Relaxed structures from a DFT study of As on N's site in Si3N4 (P31c)

They can include metastable forms and reference structures, such as a clean host or a free molecule. Learned potentials proposed many of the starting structures, and made any amorphous part.

A periodic cell (AsN47Si36, charge -2), relaxed in DD-RSH-CAM:
84
Lattice="3.8763 -6.7139 5.6197 -7.7525 0 5.6197 -3.8763 -6.7139 -5.6197" pbc="T T T"
N -3.735 -6.689 -4.098
Si -5.255 -7.501 -3.62
N -2.55 -8.835 -2.689
N -6.337 -6.584 -2.574
N -2.545 -4.598 -2.613
Si -3.996 -8.22 -1.797
N -1.503 -11.199 -1.352
N -8.763 -6.386 -1.282
N -1.019 -6.402 -1.267
N -5.621 -4.306 -1.264
N -1.148 -2.611 -1.293
N -3.928 -6.553 -1.196
Si -5.536 -6.015 -1.16
Si -2.558 -5.579 -1.18
Si -1.192 -10.113 -0.03
Si -6.233 -9.625 -0.003
Si -0.237 -7.269 0.024
Si -7.943 -7.244 -0.019
Si -5.231 -3.215 0
Si -2.336 -2.867 -0.038
As -3.109 -9.138 0.184
N -6.319 -6.707 0.213
N -2.699 -4.556 0.18
N -8.716 -6.985 1.507
N -5.027 -4.055 1.521
N -1.763 -2.423 1.486
Si 0.388 -11.744 1.639
N -1.063 -10.829 1.575
N -5.685 -9.013 1.561
Si -10.22 -7.83 1.571
Si -5.523 -7.284 1.636
N -0.999 -6.962 1.568
Si -3.583 -5.007 1.606
N -3.916 -6.674 1.701
Si -2.54 -7.744 1.758
N -3.876 -11.129 2.532
N -7.716 -4.469 2.514
N 0.032 -4.46 2.58
Si -4.074 -12.819 2.804
Si -2.286 -10.477 2.777
Si -5.239 -10.128 2.811
Si -7.964 -6.152 2.822
Si -6.155 -3.817 2.807
Si 1.616 -3.802 2.837
Si -1.417 -3.513 2.77
Si -9.055 -3.43 2.806
Si -0.181 -6.138 2.862
N -6.482 -11.321 3.012
N -6.326 -6.674 3.035
N 1.44 -6.713 3.04
N -2.619 -4.72 2.98
N -6.533 -2.14 3.02
N -2.599 -8.789 3.129
N -5.018 -9.309 4.341
N -5.542 -4.403 4.333
N -1.404 -2.694 4.253
Si -6.424 -12.305 4.441
N -0.996 -6.388 4.387
Si -7.421 -1.707 4.442
Si -3.545 -8.406 4.497
N -3.872 -6.718 4.489
Si 2.284 -6.199 4.493
Si -5.498 -6.138 4.456
Si -2.545 -5.609 4.46
N -7.7 -8.94 5.333
N -0.018 -8.916 5.289
N -3.905 -2.224 5.34
Si -6.138 -9.576 5.624
Si -5.219 -3.283 5.619
Si -0.126 -7.228 5.663
N -6.529 -11.253 5.805
N -6.326 -6.744 5.838
N -2.72 -4.589 5.833
N -6.477 -2.123 5.79
N -2.634 -8.801 5.887
N 1.508 -6.792 5.879
N -5.517 -9.02 7.149
N -5.045 -4.121 7.134
N -1.007 -6.988 7.167
Si -2.534 -7.807 7.283
Si -5.498 -7.285 7.27
N -3.869 -6.711 7.281
Si -3.576 -5.016 7.27
N -3.828 -6.739 10.043

A periodic cell (AsN47Si36, charge -3, net moment 1 μB), relaxed in DD-RSH-CAM:
84
Lattice="3.8763 -6.7139 5.6197 -7.7525 0 5.6197 -3.8763 -6.7139 -5.6197" pbc="T T T"
N -3.847 -6.729 -4.001
N -2.642 -8.807 -2.566
N -6.333 -6.626 -2.638
N -2.544 -4.627 -2.597
N -5.3 -9.047 -1.453
N -1.421 -11.142 -1.329
N -8.798 -6.459 -1.269
N -0.992 -6.386 -1.275
N -5.564 -4.368 -1.263
N -1.139 -2.626 -1.283
N -3.892 -6.65 -1.244
Si -5.502 -6.109 -1.192
Si -2.544 -5.611 -1.165
Si -3.57 -8.408 -1.059
Si -6.14 -9.603 -0.011
Si -7.967 -7.285 0.01
Si -0.27 -7.292 0.04
Si -5.215 -3.259 -0.001
Si -2.301 -2.883 -0.012
Si -1.402 -9.946 0.122
N -6.337 -6.726 0.196
N -2.673 -4.564 0.198
As -3.641 -10.269 0.268
Si -2.54 -8.014 1.332
N -8.771 -7.001 1.536
N -1.008 -6.937 1.549
N -5.009 -4.08 1.532
N -1.67 -2.3 1.485
N -1.052 -10.852 1.623
N -5.775 -8.993 1.635
Si -5.508 -7.281 1.632
N -3.886 -6.74 1.621
Si -3.548 -5.065 1.622
Si -1.613 -0.563 1.63
Si 0.374 -11.751 1.658
Si -10.294 -7.849 1.657
N -7.721 -4.46 2.492
N 0.011 -4.406 2.643
N -3.9 -11.174 2.704
Si -4.108 -12.859 2.841
Si -2.29 -10.495 2.796
Si -7.967 -6.143 2.816
Si -0.229 -6.116 2.826
Si -6.149 -3.829 2.809
Si -9.067 -3.44 2.808
Si -1.382 -3.373 2.826
Si -5.261 -10.117 2.859
Si 1.611 -3.781 2.919
N -6.48 -11.346 3.015
N -2.653 -8.819 2.993
N 1.429 -6.664 3.023
N -6.319 -6.63 3.012
N -2.61 -4.615 2.995
N -6.538 -2.141 3.011
N -5.034 -9.291 4.372
Si -3.53 -8.397 4.4
N -3.88 -6.707 4.445
N -1.044 -6.418 4.351
Si 2.299 -6.113 4.427
Si -2.57 -5.587 4.433
N -5.567 -4.393 4.354
Si -6.433 -12.313 4.455
Si -5.508 -6.135 4.454
Si -7.411 -1.716 4.456
N -7.73 -8.963 5.341
N 0.01 -8.929 5.327
N -3.887 -2.244 5.354
Si -6.177 -9.595 5.636
Si -0.205 -7.233 5.619
Si -5.206 -3.282 5.649
N -6.489 -11.301 5.844
N -2.61 -8.797 5.825
N -6.331 -6.757 5.822
N 1.456 -6.746 5.803
N -2.789 -4.57 5.797
N -6.488 -2.122 5.838
N -5.548 -9.022 7.169
N -1.021 -6.994 7.156
N -5.064 -4.09 7.181
Si -2.556 -7.82 7.252
Si -5.521 -7.281 7.256
N -3.882 -6.71 7.271
Si -3.591 -4.998 7.267
N -3.845 -6.748 10.074

A periodic cell (AsN47Si36, charge -4), relaxed in DD-RSH-CAM:
84
Lattice="3.8763 -6.7139 5.6197 -7.7525 0 5.6197 -3.8763 -6.7139 -5.6197" pbc="T T T"
N -3.836 -6.735 -4.005
N -6.331 -6.609 -2.65
N -2.538 -4.616 -2.601
N -2.638 -8.803 -2.539
N -5.294 -8.987 -1.469
N -1.408 -11.142 -1.323
N -3.895 -6.618 -1.265
N -8.798 -6.483 -1.266
N -1.002 -6.387 -1.271
N -5.575 -4.348 -1.271
N -1.126 -2.622 -1.279
Si -5.495 -6.094 -1.199
Si -2.555 -5.595 -1.166
Si -3.594 -8.433 -0.971
Si -6.007 -9.644 0.025
Si -7.946 -7.307 0.014
Si -0.249 -7.292 0.031
Si -5.216 -3.246 -0.012
Si -2.298 -2.866 -0.011
Si -1.447 -9.931 0.14
As -3.71 -10.528 0.179
N -6.334 -6.699 0.198
N -2.67 -4.546 0.2
Si -2.627 -8.068 1.243
N -8.762 -7.003 1.54
N -1.035 -6.953 1.509
N -5.007 -4.046 1.531
N -1.663 -2.301 1.488
N -1.055 -10.866 1.623
Si -5.505 -7.255 1.635
Si -3.546 -5.036 1.632
Si -1.602 -0.568 1.634
Si 0.373 -11.754 1.658
N -5.765 -8.963 1.674
Si -10.283 -7.858 1.677
N -3.903 -6.685 1.652
N -7.717 -4.455 2.5
N 0.008 -4.414 2.628
N -3.923 -11.18 2.747
Si -4.11 -12.862 2.845
Si -2.312 -10.505 2.769
Si -7.972 -6.14 2.821
Si -0.254 -6.131 2.792
Si -6.144 -3.82 2.812
Si -9.061 -3.432 2.812
Si -1.366 -3.353 2.843
Si -5.261 -10.103 2.871
N -2.716 -8.835 2.939
Si 1.603 -3.774 2.94
N -6.48 -11.345 3.021
N 1.416 -6.663 3.018
N -6.326 -6.613 3.021
N -2.604 -4.591 3.007
N -6.536 -2.134 3.006
N -1.066 -6.453 4.319
N -5.038 -9.287 4.389
Si -3.54 -8.393 4.378
N -3.886 -6.705 4.444
Si 2.298 -6.111 4.426
Si -2.575 -5.587 4.431
N -5.555 -4.38 4.356
Si -6.426 -12.317 4.458
Si -5.506 -6.122 4.453
Si -7.395 -1.713 4.463
N -7.726 -8.965 5.345
N 0.011 -8.918 5.32
N -3.826 -2.261 5.383
Si -6.183 -9.597 5.643
Si -0.199 -7.215 5.607
Si -5.16 -3.277 5.659
N -6.477 -11.306 5.85
N -2.61 -8.784 5.804
N 1.48 -6.792 5.787
N -6.323 -6.745 5.825
N -2.815 -4.59 5.803
N -6.459 -2.117 5.839
N -1.019 -6.993 7.15
N -5.546 -9.018 7.173
Si -2.556 -7.817 7.24
N -5.068 -4.09 7.196
Si -5.521 -7.278 7.26
N -3.884 -6.712 7.278
Si -3.597 -4.997 7.276
N -3.842 -6.748 10.071
